WTi3Si2Ge2 (Pmmm)

This crystal was modelled from TaTi3Si2Ge2 (Pmm2; itself made from TiSi by substitution) by replacing Ta by W.

The geometry is from r2SCAN (our DFT code, 500 eV cutoff) under symmetry constraints. Single-point runs followed with the hybrid HSE06 (our DFT code). Values from PBEsol (our DFT code) and the machine-learned potential MACE-MPA-0 follow a separate relaxation.

Computing times, on virtual CPUs of a shared AMD EPYC server
Method | k-points | One run
r2SCAN (our DFT code) | 10×5×8 | 2.4 min on 1 CPU
r2SCAN (VASP) | 10×5×8 | not given
PBEsol (our DFT code) | 10×5×8 | 50 s on 1 CPU
r2SCAN+SOC (our DFT code) | 10×5×8 | 3.7 min on 2 CPUs
MS1 (VASP) | 10×5×8 | not given
HSE06 (our DFT code) | 8×4×7 | 3.6 min on 6 CPUs
HSEsol (our DFT code) | 8×4×7 | 3.4 min on 6 CPUs
MACE-MPA-0 | n/a | under 1 s on 1 CPU
One run is the wall time to compute the 8-atom cell from scratch, at fixed geometry with those k-points, plus any analysis of its bands, orbitals and charges, which differs between methods.

A machine-learned potential finds that this structure, once disturbed, distorts and gains at least 34 meV per atom. HSE06 tends to make a metal's bands too wide and its moments too large, so a GGA is often nearer to measurement. The density of states is a broadened average over interpolated bands, and can be 20% or more from the value at the Fermi level itself.

{"space_group": "Pmmm (No. 47)", "abc_angstrom": [3.561, 4.528, 7.499], "angles": [90, 90, 90], "sites": [["Si", "2t", 0.5, 0.5, 0.2524], ["Ti", "1g", 0, 0.5, 0.5], ["Ti", "1b", 0.5, 0, 0], ["Ti", "1e", 0, 0.5, 0], ["Ge", "2q", 0, 0, 0.2462], ["W", "1d", 0.5, 0, 0.5]]}

Formation energy (eV/atom): r2SCAN gives −0.286, PBEsol gives −0.373, MACE-MPA-0 gives −0.282
Volume per atom (Å³): r2SCAN gives 15.12, PBEsol gives 14.83, MACE-MPA-0 gives 15.35
Bulk modulus (GPa): PBEsol gives 154
Density of states at E_F (states/eV per atom): r2SCAN gives 0.49, HSE06 gives 0.40, PBEsol gives 0.57
Shear modulus (GPa): PBEsol gives 62
Debye temperature from elasticity (K): PBEsol gives 392

It has no band gap in r2SCAN, and the states at the Fermi level are mainly Ti d. It has none in HSE06 or HSEsol either.

At 0 K, MACE-MPA-0 finds it unstable, with imaginary vibration at the zone centre (down to 73i cm⁻¹).